Relaxed structures: CsRb3IrCuC4

Films of CsRb3IrCuC4 with (11-20) faces were cut to different thicknesses. Each has the bulk's composition, and bare surfaces. The in-plane lattice was held at the bulk's, and all atoms relaxed.

CsRb3IrCuC4 (P3m1), relaxed in PBEsol (Quantum ESPRESSO):
{"group": "P3m1", "cell": {"a": 5.452, "c": 10.097}, "sites": [["C", "1a", 0, 0, 0.1844], ["C", "1a", 0, 0, 0.3115], ["C", "1a", 0, 0, 0.6967], ["C", "1a", 0, 0, 0.8242], ["Cs", "1b", "1/3", "2/3", 0.1655], ["Cu", "1a", 0, 0, 0.0037], ["Ir", "1a", 0, 0, 0.5047], ["Rb", "1b", "1/3", "2/3", 0.6169], ["Rb", "1c", "2/3", "1/3", 0.3788], ["Rb", "1c", "2/3", "1/3", 0.8135]]}

The (11-20) surface of CsRb3IrCuC4 (P3m1), 5.5 Å film, relaxed in PBEsol (Quantum ESPRESSO):
20
Lattice="10.0971 0 0 0 9.4432 0 0 0 15.7317" pbc="T T F"
Cs 7.655 2.36 5.936
Rb 3.478 2.361 6.141
Rb 2.451 7.083 6.156
Rb 6.659 7.082 6.167
C 1.813 0 7.866
C 3.093 0 7.866
Ir 5.04 0 7.866
C 6.987 0 7.866
C 8.267 0 7.866
Cu 10.09 0 7.866
C 1.813 4.722 7.866
C 3.093 4.722 7.866
Ir 5.04 4.722 7.866
C 6.987 4.721 7.866
C 8.267 4.721 7.866
Cu 10.09 4.722 7.866
Rb 2.451 2.361 9.576
Rb 6.659 2.36 9.565
Rb 3.478 7.083 9.591
Cs 7.655 7.082 9.795

The (11-20) surface of CsRb3IrCuC4 (P3m1), 10.9 Å film, relaxed in PBEsol (Quantum ESPRESSO):
40
Lattice="10.0971 0 0 0 9.4432 0 0 0 21.195" pbc="T T F"
Cs 7.67 1.848 6.171
Rb 3.485 1.926 6.485
Rb 2.4 7.537 6.542
Rb 6.559 7.487 6.462
C 6.975 4.701 6.948
C 8.255 4.723 6.896
Cu 10.079 4.693 6.863
C 1.798 4.691 6.966
C 3.079 4.718 7.004
Ir 5.027 4.705 6.999
C 6.965 0.019 8.828
C 8.246 0.068 8.847
Ir 5.014 9.413 8.795
C 1.791 0.042 8.941
Cu 10.072 0.078 8.863
C 3.075 9.435 8.894
Rb 1.64 3.17 9.489
Rb 6.308 3.15 9.488
Cs 8.686 6.341 9.464
Rb 3.945 6.244 9.566
Rb 3.945 1.523 11.629
Cs 8.686 1.619 11.731
Rb 1.64 7.891 11.706
Rb 6.308 7.872 11.707
C 3.075 4.713 12.301
C 1.791 4.763 12.254
C 8.246 4.79 12.348
Cu 10.072 4.799 12.332
Ir 5.014 4.691 12.4
C 6.965 4.741 12.367
C 1.798 9.412 14.229
C 3.079 9.439 14.191
Ir 5.027 9.427 14.196
C 6.975 9.423 14.247
C 8.255 0.001 14.299
Cu 10.079 9.415 14.332
Rb 2.4 2.815 14.653
Rb 6.559 2.766 14.733
Rb 3.485 6.648 14.71
Cs 7.67 6.57 15.024
